Relaxed structures: In3Ga2As4Sb

Biaxial strain was applied to In3Ga2As4Sb in the (0001) plane. Positive strain is tensile. Indices refer to the conventional cell of the ordered crystal (R3m). The atoms and the rest of the lattice relaxed, so that the only stress is the imposed one.

In3Ga2As4Sb (R3m), relaxed in rVV10 (VASP):
{"group": "R3m", "cell": {"a": 4.347, "c": 53.434}, "sites": [["As", "3a", 0, 0, 0.1994], ["As", "3a", 0, 0, 0.6008], ["As", "3a", 0, 0, 0.8056], ["As", "3a", 0, 0, 0.9945], ["Ga", "3a", 0, 0, 0.1525], ["Ga", "3a", 0, 0, 0.9474], ["In", "3a", 0, 0, 0.3451], ["In", "3a", 0, 0, 0.5502], ["In", "3a", 0, 0, 0.7555], ["Sb", "3a", 0, 0, 0.399]]}

In3Ga2As4Sb (R3m), relaxed in BEEF-vdW (VASP):
{"group": "R3m", "cell": {"a": 4.347, "c": 53.487}, "sites": [["As", "3a", 0, 0, 0.0055], ["As", "3a", 0, 0, 0.1944], ["As", "3a", 0, 0, 0.3993], ["As", "3a", 0, 0, 0.8006], ["Ga", "3a", 0, 0, 0.0526], ["Ga", "3a", 0, 0, 0.8475], ["In", "3a", 0, 0, 0.2445], ["In", "3a", 0, 0, 0.4498], ["In", "3a", 0, 0, 0.6549], ["Sb", "3a", 0, 0, 0.6009]]}

In3Ga2As4Sb (R3m), relaxed in r2SCAN+D3(BJ)-ATM (our DFT code):
{"group": "R3m", "cell": {"a": 4.242, "c": 52.269}, "sites": [["As", "3a", 0, 0, 0.1993], ["As", "3a", 0, 0, 0.6007], ["As", "3a", 0, 0, 0.8057], ["As", "3a", 0, 0, 0.9944], ["Ga", "3a", 0, 0, 0.1526], ["Ga", "3a", 0, 0, 0.9474], ["In", "3a", 0, 0, 0.3451], ["In", "3a", 0, 0, 0.5502], ["In", "3a", 0, 0, 0.7557], ["Sb", "3a", 0, 0, 0.3989]]}

In3Ga2As4Sb (R3m), relaxed in HSE06 (our DFT code):
{"group": "R3m", "cell": {"a": 4.261, "c": 52.479}, "sites": [["As", "3a", 0, 0, 0.0051], ["As", "3a", 0, 0, 0.1949], ["As", "3a", 0, 0, 0.3994], ["As", "3a", 0, 0, 0.8006], ["Ga", "3a", 0, 0, 0.0521], ["Ga", "3a", 0, 0, 0.8476], ["In", "3a", 0, 0, 0.2451], ["In", "3a", 0, 0, 0.4499], ["In", "3a", 0, 0, 0.6544], ["Sb", "3a", 0, 0, 0.6009]]}

In3Ga2As4Sb (R3m), -1% biaxial strain in the (0001) plane, relaxed in r2SCAN (our DFT code):
{"group": "R3m", "cell": {"a": 4.217, "c": 52.744}, "sites": [["As", "3a", 0, 0, 0.0058], ["As", "3a", 0, 0, 0.1944], ["As", "3a", 0, 0, 0.3994], ["As", "3a", 0, 0, 0.8008], ["Ga", "3a", 0, 0, 0.0525], ["Ga", "3a", 0, 0, 0.8473], ["In", "3a", 0, 0, 0.2441], ["In", "3a", 0, 0, 0.4496], ["In", "3a", 0, 0, 0.6548], ["Sb", "3a", 0, 0, 0.6012]]}

In3Ga2As4Sb (R3m), -1% biaxial strain in the (0001) plane, relaxed in PBEsol (our DFT code):
{"group": "R3m", "cell": {"a": 4.203, "c": 52.553}, "sites": [["As", "3a", 0, 0, 0.0058], ["As", "3a", 0, 0, 0.1944], ["As", "3a", 0, 0, 0.3994], ["As", "3a", 0, 0, 0.8008], ["Ga", "3a", 0, 0, 0.0526], ["Ga", "3a", 0, 0, 0.8474], ["In", "3a", 0, 0, 0.2441], ["In", "3a", 0, 0, 0.4496], ["In", "3a", 0, 0, 0.6547], ["Sb", "3a", 0, 0, 0.6013]]}

In3Ga2As4Sb (R3m), -1% biaxial strain in the (0001) plane, relaxed in r2SCAN+D3(BJ)-ATM (our DFT code):
{"group": "R3m", "cell": {"a": 4.199, "c": 52.554}, "sites": [["As", "3a", 0, 0, 0.0058], ["As", "3a", 0, 0, 0.1944], ["As", "3a", 0, 0, 0.3994], ["As", "3a", 0, 0, 0.8009], ["Ga", "3a", 0, 0, 0.0525], ["Ga", "3a", 0, 0, 0.8473], ["In", "3a", 0, 0, 0.2441], ["In", "3a", 0, 0, 0.4496], ["In", "3a", 0, 0, 0.6547], ["Sb", "3a", 0, 0, 0.6013]]}

In3Ga2As4Sb (R3m), -1% biaxial strain in the (0001) plane, relaxed in HSE06 (our DFT code):
{"group": "R3m", "cell": {"a": 4.218, "c": 52.763}, "sites": [["As", "3a", 0, 0, 0.0054], ["As", "3a", 0, 0, 0.195], ["As", "3a", 0, 0, 0.3995], ["As", "3a", 0, 0, 0.8008], ["Ga", "3a", 0, 0, 0.0521], ["Ga", "3a", 0, 0, 0.8474], ["In", "3a", 0, 0, 0.2448], ["In", "3a", 0, 0, 0.4497], ["In", "3a", 0, 0, 0.6543], ["Sb", "3a", 0, 0, 0.6011]]}

In3Ga2As4Sb (R3m), +1% biaxial strain in the (0001) plane, relaxed in r2SCAN (our DFT code):
{"group": "R3m", "cell": {"a": 4.303, "c": 52.191}, "sites": [["As", "3a", 0, 0, 0.0054], ["As", "3a", 0, 0, 0.1942], ["As", "3a", 0, 0, 0.3992], ["As", "3a", 0, 0, 0.8005], ["Ga", "3a", 0, 0, 0.0527], ["Ga", "3a", 0, 0, 0.8475], ["In", "3a", 0, 0, 0.2446], ["In", "3a", 0, 0, 0.45], ["In", "3a", 0, 0, 0.6551], ["Sb", "3a", 0, 0, 0.6009]]}

In3Ga2As4Sb (R3m), +1% biaxial strain in the (0001) plane, relaxed in PBEsol (our DFT code):
{"group": "R3m", "cell": {"a": 4.288, "c": 51.958}, "sites": [["As", "3a", 0, 0, 0.1996], ["As", "3a", 0, 0, 0.6009], ["As", "3a", 0, 0, 0.8058], ["As", "3a", 0, 0, 0.9946], ["Ga", "3a", 0, 0, 0.1524], ["Ga", "3a", 0, 0, 0.9472], ["In", "3a", 0, 0, 0.3449], ["In", "3a", 0, 0, 0.55], ["In", "3a", 0, 0, 0.7555], ["Sb", "3a", 0, 0, 0.3991]]}

In3Ga2As4Sb (R3m), +1% biaxial strain in the (0001) plane, relaxed in r2SCAN+D3(BJ)-ATM (our DFT code):
{"group": "R3m", "cell": {"a": 4.284, "c": 51.99}, "sites": [["As", "3a", 0, 0, 0.1995], ["As", "3a", 0, 0, 0.6008], ["As", "3a", 0, 0, 0.8058], ["As", "3a", 0, 0, 0.9946], ["Ga", "3a", 0, 0, 0.1525], ["Ga", "3a", 0, 0, 0.9473], ["In", "3a", 0, 0, 0.3449], ["In", "3a", 0, 0, 0.55], ["In", "3a", 0, 0, 0.7554], ["Sb", "3a", 0, 0, 0.3991]]}

In3Ga2As4Sb (R3m), +1% biaxial strain in the (0001) plane, relaxed in HSE06 (our DFT code):
{"group": "R3m", "cell": {"a": 4.304, "c": 52.21}, "sites": [["As", "3a", 0, 0, 0.1995], ["As", "3a", 0, 0, 0.6008], ["As", "3a", 0, 0, 0.8051], ["As", "3a", 0, 0, 0.9951], ["Ga", "3a", 0, 0, 0.1524], ["Ga", "3a", 0, 0, 0.9479], ["In", "3a", 0, 0, 0.3454], ["In", "3a", 0, 0, 0.55], ["In", "3a", 0, 0, 0.7546], ["Sb", "3a", 0, 0, 0.3993]]}

In3Ga2As4Sb (R3m), +2% biaxial strain in the (0001) plane, relaxed in r2SCAN (our DFT code):
{"group": "R3m", "cell": {"a": 4.345, "c": 51.925}, "sites": [["As", "3a", 0, 0, 0.1997], ["As", "3a", 0, 0, 0.6009], ["As", "3a", 0, 0, 0.8058], ["As", "3a", 0, 0, 0.9948], ["Ga", "3a", 0, 0, 0.1524], ["Ga", "3a", 0, 0, 0.9473], ["In", "3a", 0, 0, 0.3447], ["In", "3a", 0, 0, 0.5498], ["In", "3a", 0, 0, 0.7552], ["Sb", "3a", 0, 0, 0.3993]]}

In3Ga2As4Sb (R3m), +2% biaxial strain in the (0001) plane, relaxed in PBEsol (our DFT code):
{"group": "R3m", "cell": {"a": 4.33, "c": 51.669}, "sites": [["As", "3a", 0, 0, 0.1997], ["As", "3a", 0, 0, 0.601], ["As", "3a", 0, 0, 0.8059], ["As", "3a", 0, 0, 0.9949], ["Ga", "3a", 0, 0, 0.1522], ["Ga", "3a", 0, 0, 0.9471], ["In", "3a", 0, 0, 0.3447], ["In", "3a", 0, 0, 0.5499], ["In", "3a", 0, 0, 0.7552], ["Sb", "3a", 0, 0, 0.3993]]}

In3Ga2As4Sb (R3m), +2% biaxial strain in the (0001) plane, relaxed in rVV10 (VASP):
{"group": "R3m", "cell": {"a": 4.434, "c": 52.848}, "sites": [["As", "3a", 0, 0, 0.1997], ["As", "3a", 0, 0, 0.601], ["As", "3a", 0, 0, 0.8058], ["As", "3a", 0, 0, 0.995], ["Ga", "3a", 0, 0, 0.1523], ["Ga", "3a", 0, 0, 0.9472], ["In", "3a", 0, 0, 0.3448], ["In", "3a", 0, 0, 0.5498], ["In", "3a", 0, 0, 0.755], ["Sb", "3a", 0, 0, 0.3994]]}

In3Ga2As4Sb (R3m), +2% biaxial strain in the (0001) plane, relaxed in BEEF-vdW (VASP):
{"group": "R3m", "cell": {"a": 4.434, "c": 52.966}, "sites": [["As", "3a", 0, 0, 0.1997], ["As", "3a", 0, 0, 0.6009], ["As", "3a", 0, 0, 0.8057], ["As", "3a", 0, 0, 0.9949], ["Ga", "3a", 0, 0, 0.1524], ["Ga", "3a", 0, 0, 0.9473], ["In", "3a", 0, 0, 0.3448], ["In", "3a", 0, 0, 0.5498], ["In", "3a", 0, 0, 0.7551], ["Sb", "3a", 0, 0, 0.3994]]}

In3Ga2As4Sb (R3m), +2% biaxial strain in the (0001) plane, relaxed in r2SCAN+D3(BJ)-ATM (our DFT code):
{"group": "R3m", "cell": {"a": 4.327, "c": 51.718}, "sites": [["As", "3a", 0, 0, 0.1997], ["As", "3a", 0, 0, 0.6009], ["As", "3a", 0, 0, 0.8059], ["As", "3a", 0, 0, 0.9948], ["Ga", "3a", 0, 0, 0.1524], ["Ga", "3a", 0, 0, 0.9472], ["In", "3a", 0, 0, 0.3448], ["In", "3a", 0, 0, 0.5498], ["In", "3a", 0, 0, 0.7552], ["Sb", "3a", 0, 0, 0.3993]]}

In3Ga2As4Sb (R3m), +2% biaxial strain in the (0001) plane, relaxed in HSE06 (our DFT code):
{"group": "R3m", "cell": {"a": 4.346, "c": 51.938}, "sites": [["As", "3a", 0, 0, 0.0047], ["As", "3a", 0, 0, 0.1949], ["As", "3a", 0, 0, 0.3991], ["As", "3a", 0, 0, 0.8003], ["Ga", "3a", 0, 0, 0.0521], ["Ga", "3a", 0, 0, 0.8478], ["In", "3a", 0, 0, 0.2457], ["In", "3a", 0, 0, 0.4502], ["In", "3a", 0, 0, 0.6547], ["Sb", "3a", 0, 0, 0.6005]]}

In3Ga2As4Sb (R3m), +2% biaxial strain in the (0001) plane, other dimensions held, relaxed in r2SCAN (our DFT code):
{"group": "R3m", "cell": {"a": 4.345, "c": 52.463}, "sites": [["As", "3a", 0, 0, 0.1996], ["As", "3a", 0, 0, 0.6008], ["As", "3a", 0, 0, 0.8057], ["As", "3a", 0, 0, 0.9947], ["Ga", "3a", 0, 0, 0.1525], ["Ga", "3a", 0, 0, 0.9474], ["In", "3a", 0, 0, 0.3449], ["In", "3a", 0, 0, 0.5499], ["In", "3a", 0, 0, 0.7553], ["Sb", "3a", 0, 0, 0.3993]]}

In3Ga2As4Sb (R3m), +2% biaxial strain in the (0001) plane, other dimensions held, relaxed in PBEsol (our DFT code):
{"group": "R3m", "cell": {"a": 4.33, "c": 52.252}, "sites": [["As", "3a", 0, 0, 0.1996], ["As", "3a", 0, 0, 0.6009], ["As", "3a", 0, 0, 0.8057], ["As", "3a", 0, 0, 0.9948], ["Ga", "3a", 0, 0, 0.1524], ["Ga", "3a", 0, 0, 0.9473], ["In", "3a", 0, 0, 0.3449], ["In", "3a", 0, 0, 0.55], ["In", "3a", 0, 0, 0.7553], ["Sb", "3a", 0, 0, 0.3992]]}

In3Ga2As4Sb (R3m), +2% biaxial strain in the (0001) plane, other dimensions held, relaxed in r2SCAN+D3(BJ)-ATM (our DFT code):
{"group": "R3m", "cell": {"a": 4.327, "c": 52.265}, "sites": [["As", "3a", 0, 0, 0.1996], ["As", "3a", 0, 0, 0.6008], ["As", "3a", 0, 0, 0.8057], ["As", "3a", 0, 0, 0.9947], ["Ga", "3a", 0, 0, 0.1525], ["Ga", "3a", 0, 0, 0.9474], ["In", "3a", 0, 0, 0.3449], ["In", "3a", 0, 0, 0.5499], ["In", "3a", 0, 0, 0.7553], ["Sb", "3a", 0, 0, 0.3992]]}

In3Ga2As4Sb (R3m), +2% biaxial strain in the (0001) plane, other dimensions held, relaxed in HSE06 (our DFT code):
{"group": "R3m", "cell": {"a": 4.346, "c": 52.484}, "sites": [["As", "3a", 0, 0, 0.0049], ["As", "3a", 0, 0, 0.195], ["As", "3a", 0, 0, 0.3992], ["As", "3a", 0, 0, 0.8004], ["Ga", "3a", 0, 0, 0.0521], ["Ga", "3a", 0, 0, 0.8476], ["In", "3a", 0, 0, 0.2455], ["In", "3a", 0, 0, 0.4501], ["In", "3a", 0, 0, 0.6546], ["Sb", "3a", 0, 0, 0.6006]]}
